Relaxed structures: MgY2O4

One point defect at a time was put into MgY2O4: Mg vacancy; Y-on-Mg antisite; Mg-on-Y antisite (6-fold site). The perfect cell has 28 atoms. Its lattice was held, and the atoms relaxed.

A neutral Mg vacancy in MgY2O4 (Imma), 28-atom cell, spin-polarized, relaxed in r2SCAN (our DFT code) (doubtful: the cell, or its vacuum, may be too small for this result):
{"group": "P2/m", "cell": {"a": 6.576, "b": 6.681, "c": 8.91, "beta": 90.0}, "sites": [["Mg", "1b", 0, 0.5, 0], ["Mg", "1c", 0, 0, 0.5], ["Mg", "1g", 0.5, 0, 0.5], ["O", "2m", 0.0351, 0, 0.7234], ["O", "2m", 0.4822, 0, 0.7467], ["O", "2n", 0.0263, 0.5, 0.7547], ["O", "2n", 0.4764, 0.5, 0.7367], ["O", "4o", 0.1833, 0.2539, 0.9999], ["O", "4o", 0.2529, 0.2157, 0.4975], ["Y", "2m", 0.2264, 0, 0.1462], ["Y", "2n", 0.2463, 0.5, 0.3807], ["Y", "4o", 0.2585, 0.2528, 0.7478]]}

A neutral Mg vacancy in MgY2O4 (Imma), 28-atom cell, spin-polarized, relaxed in PBEsol (our DFT code) (doubtful: the cell, or its vacuum, may be too small for this result):
{"group": "P2/m", "cell": {"a": 6.514, "b": 6.642, "c": 8.945, "beta": 90.0}, "sites": [["Mg", "1b", 0, 0.5, 0], ["Mg", "1c", 0, 0, 0.5], ["Mg", "1g", 0.5, 0, 0.5], ["O", "2m", 0.0337, 0, 0.7237], ["O", "2m", 0.4847, 0, 0.7466], ["O", "2n", 0.0253, 0.5, 0.7548], ["O", "2n", 0.4783, 0.5, 0.7366], ["O", "4o", 0.1847, 0.2523, 0.9966], ["O", "4o", 0.2525, 0.2172, 0.5002], ["Y", "2m", 0.2256, 0, 0.1424], ["Y", "2n", 0.2452, 0.5, 0.3826], ["Y", "4o", 0.2593, 0.2527, 0.7483]]}

A neutral Mg vacancy in MgY2O4 (Imma), 28-atom cell, spin-polarized, relaxed in BEEF-vdW (VASP) (doubtful: the cell, or its vacuum, may be too small for this result):
{"group": "P2/m", "cell": {"a": 6.595, "b": 6.715, "c": 9.089, "beta": 90.0}, "sites": [["Mg", "1b", 0, 0.5, 0], ["Mg", "1c", 0, 0, 0.5], ["Mg", "1g", 0.5, 0, 0.5], ["O", "2m", 0.0313, 0, 0.7238], ["O", "2m", 0.4848, 0, 0.7457], ["O", "2n", 0.0243, 0.5, 0.7555], ["O", "2n", 0.4781, 0.5, 0.7368], ["O", "4o", 0.189, 0.2537, 0.9973], ["O", "4o", 0.2525, 0.2184, 0.5009], ["Y", "2m", 0.2272, 0, 0.1425], ["Y", "2n", 0.2459, 0.5, 0.3819], ["Y", "4o", 0.2587, 0.253, 0.7478]]}

A neutral Y-on-Mg antisite in MgY2O4 (Imma), 28-atom cell, relaxed in r2SCAN (our DFT code):
{"group": "P2/m", "cell": {"a": 6.576, "b": 6.681, "c": 8.91, "beta": 90.0}, "sites": [["Mg", "1b", 0, 0.5, 0], ["Mg", "1c", 0, 0, 0.5], ["Mg", "1g", 0.5, 0, 0.5], ["O", "2m", 0.0148, 0, 0.7331], ["O", "2m", 0.4723, 0, 0.7373], ["O", "2n", 0.0133, 0.5, 0.767], ["O", "2n", 0.4695, 0.5, 0.748], ["O", "4o", 0.2431, 0.2739, 0.9992], ["O", "4o", 0.2484, 0.216, 0.4942], ["Y", "1e", 0.5, 0.5, 0], ["Y", "2m", 0.2534, 0, 0.1324], ["Y", "2n", 0.2485, 0.5, 0.3768], ["Y", "4o", 0.2387, 0.2476, 0.7416]]}

A neutral Y-on-Mg antisite in MgY2O4 (Imma), 28-atom cell, relaxed in PBEsol (our DFT code):
{"group": "P2/m", "cell": {"a": 6.514, "b": 6.642, "c": 8.945, "beta": 90.0}, "sites": [["Mg", "1b", 0, 0.5, 0], ["Mg", "1c", 0, 0, 0.5], ["Mg", "1g", 0.5, 0, 0.5], ["O", "2m", 0.0127, 0, 0.7337], ["O", "2m", 0.4736, 0, 0.7377], ["O", "2n", 0.0117, 0.5, 0.7666], ["O", "2n", 0.4712, 0.5, 0.7502], ["O", "4o", 0.2433, 0.273, 0.9972], ["O", "4o", 0.2487, 0.2178, 0.4965], ["Y", "1e", 0.5, 0.5, 0], ["Y", "2m", 0.2539, 0, 0.1298], ["Y", "2n", 0.2493, 0.5, 0.378], ["Y", "4o", 0.2387, 0.2477, 0.7419]]}

A neutral Y-on-Mg antisite in MgY2O4 (Imma), 28-atom cell, relaxed in BEEF-vdW (VASP):
{"group": "P2/m", "cell": {"a": 6.595, "b": 6.715, "c": 9.089, "beta": 90.0}, "sites": [["Mg", "1b", 0, 0.5, 0], ["Mg", "1c", 0, 0, 0.5], ["Mg", "1g", 0.5, 0, 0.5], ["O", "2m", 0.013, 0, 0.7334], ["O", "2m", 0.475, 0, 0.7377], ["O", "2n", 0.0111, 0.5, 0.7678], ["O", "2n", 0.4731, 0.5, 0.7508], ["O", "4o", 0.2436, 0.272, 0.9964], ["O", "4o", 0.249, 0.2183, 0.4976], ["Y", "1e", 0.5, 0.5, 0], ["Y", "2m", 0.253, 0, 0.1297], ["Y", "2n", 0.2478, 0.5, 0.3785], ["Y", "4o", 0.2394, 0.2478, 0.7416]]}

A neutral Mg-on-Y antisite (6-fold site) in MgY2O4 (Imma), 28-atom cell, spin-polarized, relaxed in r2SCAN (our DFT code):
{"group": "P2/m", "cell": {"a": 6.681, "b": 6.576, "c": 8.91, "beta": 90.0}, "sites": [["Mg", "1b", 0, 0.5, 0], ["Mg", "4o", 0.2379, 0.2591, 0.7544], ["O", "2m", 0.03, 0, 0.7516], ["O", "2m", 0.4788, 0, 0.7536], ["O", "2n", 0.0223, 0.5, 0.7584], ["O", "2n", 0.4675, 0.5, 0.7487], ["O", "4o", 0.2409, 0.2779, 0.988], ["O", "4o", 0.2487, 0.2305, 0.5128], ["Y", "1c", 0, 0, 0.5], ["Y", "1e", 0.5, 0.5, 0], ["Y", "1g", 0.5, 0, 0.5], ["Y", "2m", 0.243, 0, 0.1138], ["Y", "2n", 0.2489, 0.5, 0.3727]]}

A neutral Mg-on-Y antisite (6-fold site) in MgY2O4 (Imma), 28-atom cell, spin-polarized, relaxed in PBEsol (our DFT code):
{"group": "P2/m", "cell": {"a": 6.642, "b": 6.514, "c": 8.945, "beta": 90.0}, "sites": [["Mg", "1b", 0, 0.5, 0], ["Mg", "4o", 0.24, 0.2571, 0.7546], ["O", "2m", 0.028, 0, 0.7493], ["O", "2m", 0.4788, 0, 0.7515], ["O", "2n", 0.0216, 0.5, 0.7596], ["O", "2n", 0.4699, 0.5, 0.7506], ["O", "4o", 0.2417, 0.2759, 0.9882], ["O", "4o", 0.2489, 0.2316, 0.5125], ["Y", "1c", 0, 0, 0.5], ["Y", "1e", 0.5, 0.5, 0], ["Y", "1g", 0.5, 0, 0.5], ["Y", "2m", 0.2443, 0, 0.1167], ["Y", "2n", 0.2487, 0.5, 0.3716]]}

A neutral Mg-on-Y antisite (6-fold site) in MgY2O4 (Imma), 28-atom cell, spin-polarized, relaxed in BEEF-vdW (VASP):
{"group": "P2/m", "cell": {"a": 6.715, "b": 6.595, "c": 9.089, "beta": 90.0}, "sites": [["Mg", "1b", 0, 0.5, 0], ["Mg", "4o", 0.2398, 0.2574, 0.7549], ["O", "2m", 0.0271, 0, 0.7487], ["O", "2m", 0.4803, 0, 0.751], ["O", "2n", 0.0202, 0.5, 0.76], ["O", "2n", 0.4706, 0.5, 0.7511], ["O", "4o", 0.2416, 0.2751, 0.9873], ["O", "4o", 0.2488, 0.2322, 0.5132], ["Y", "1c", 0, 0, 0.5], ["Y", "1e", 0.5, 0.5, 0], ["Y", "1g", 0.5, 0, 0.5], ["Y", "2m", 0.2437, 0, 0.116], ["Y", "2n", 0.2493, 0.5, 0.3723]]}
